Relaxed structures: Ti3Sn

In Ti3Sn, a fraction x of the Ti atoms was replaced by Zr. Every composition used one cell of 8 atoms with 6 of these sites, and the atoms and the lattice relaxed.

Ti3Sn (Pmmn), relaxed in BEEF-vdW (VASP):
{"group": "Pmmn", "origin": 2, "cell": {"a": 4.77, "b": 5.731, "c": 5.281}, "sites": [["Sn", "2b", 0.25, 0.75, 0.1578], ["Ti", "2a", 0.25, 0.25, 0.1506], ["Ti", "4e", 0.25, 0.0007, 0.6443]]}

ZrTi5Sn2 (Pmm2), relaxed in PBEsol (VASP):
{"group": "Pmm2", "cell": {"a": 4.754, "b": 5.752, "c": 5.317}, "sites": [["Sn", "1b", 0, 0.5, 0.8247], ["Sn", "1c", 0.5, 0, 0.162], ["Ti", "1a", 0, 0, 0.8597], ["Ti", "2g", 0, 0.2415, 0.3578], ["Ti", "2h", 0.5, 0.2451, 0.6456], ["Zr", "1d", 0.5, 0.5, 0.1467]]}

ZrTi5Sn2 (Pmm2), relaxed in BEEF-vdW (VASP):
{"group": "Pmm2", "cell": {"a": 4.816, "b": 5.83, "c": 5.388}, "sites": [["Sn", "1b", 0, 0.5, 0.8257], ["Sn", "1c", 0.5, 0, 0.1613], ["Ti", "1a", 0, 0, 0.8581], ["Ti", "2g", 0, 0.2416, 0.3587], ["Ti", "2h", 0.5, 0.2453, 0.645], ["Zr", "1d", 0.5, 0.5, 0.1477]]}

Zr3Ti3Sn2 (Pm), relaxed in PBEsol (VASP):
{"group": "Pm", "cell": {"a": 5.518, "b": 4.867, "c": 5.863, "beta": 90.47}, "sites": [["Sn", "1a", 0.8261, 0, 0.4986], ["Sn", "1b", 0.1745, 0.5, 0.0005], ["Ti", "1a", 0.3583, 0, 0.2463], ["Ti", "1b", 0.634, 0.5, 0.259], ["Ti", "1b", 0.6527, 0.5, 0.7502], ["Zr", "1a", 0.3586, 0, 0.7468], ["Zr", "1a", 0.8623, 0, 0.0041], ["Zr", "1b", 0.1334, 0.5, 0.4946]]}

Zr3Ti3Sn2 (Pm), relaxed in BEEF-vdW (VASP):
{"group": "Pm", "cell": {"a": 5.592, "b": 4.933, "c": 5.944, "beta": 90.49}, "sites": [["Sn", "1a", 0.827, 0, 0.4994], ["Sn", "1b", 0.1736, 0.5, 0.9996], ["Ti", "1a", 0.3593, 0, 0.2468], ["Ti", "1b", 0.6329, 0.5, 0.2583], ["Ti", "1b", 0.6523, 0.5, 0.7497], ["Zr", "1a", 0.359, 0, 0.7476], ["Zr", "1a", 0.8614, 0, 0.005], ["Zr", "1b", 0.1345, 0.5, 0.4936]]}

Zr5TiSn2 (Pm), relaxed in PBEsol (VASP):
{"group": "Pm", "cell": {"a": 5.618, "b": 5.013, "c": 5.977, "beta": 90.39}, "sites": [["Sn", "1a", 0.1677, 0, 0.5006], ["Sn", "1b", 0.8344, 0.5, 0.9997], ["Ti", "1b", 0.3518, 0.5, 0.2622], ["Zr", "1a", 0.1367, 0, 0.0059], ["Zr", "1a", 0.6345, 0, 0.2408], ["Zr", "1a", 0.6551, 0, 0.7389], ["Zr", "1b", 0.3527, 0.5, 0.7574], ["Zr", "1b", 0.8671, 0.5, 0.4945]]}

Zr5TiSn2 (Pm), relaxed in BEEF-vdW (VASP):
{"group": "Pm", "cell": {"a": 5.689, "b": 5.083, "c": 6.067, "beta": 90.19}, "sites": [["Sn", "1a", 0.1666, 0, 0.5012], ["Sn", "1b", 0.8349, 0.5, 0.9994], ["Ti", "1b", 0.3527, 0.5, 0.2597], ["Zr", "1a", 0.138, 0, 0.0068], ["Zr", "1a", 0.6343, 0, 0.2428], ["Zr", "1a", 0.6551, 0, 0.7417], ["Zr", "1b", 0.3527, 0.5, 0.7548], ["Zr", "1b", 0.8657, 0.5, 0.4936]]}

Zr3Sn (Pmmn), relaxed in r2SCAN (VASP):
{"group": "Pmmn", "origin": 2, "cell": {"a": 5.14, "b": 6.108, "c": 5.715}, "sites": [["Sn", "2b", 0.25, 0.75, 0.164], ["Zr", "2a", 0.25, 0.25, 0.1345], ["Zr", "4e", 0.25, 0.0008, 0.6475]]}

Zr3Sn (Pmmn), relaxed in PBEsol (VASP):
{"group": "Pmmn", "origin": 2, "cell": {"a": 5.091, "b": 6.035, "c": 5.65}, "sites": [["Sn", "2b", 0.25, 0.75, 0.164], ["Zr", "2a", 0.25, 0.25, 0.1351], ["Zr", "4e", 0.25, 0.0001, 0.6481]]}

Zr3Sn (Pmmn), relaxed in BEEF-vdW (VASP):
{"group": "Pmmn", "origin": 2, "cell": {"a": 5.159, "b": 6.131, "c": 5.721}, "sites": [["Sn", "2b", 0.25, 0.75, 0.1633], ["Zr", "2a", 0.25, 0.25, 0.1369], ["Zr", "4e", 0.25, 0.0004, 0.6481]]}
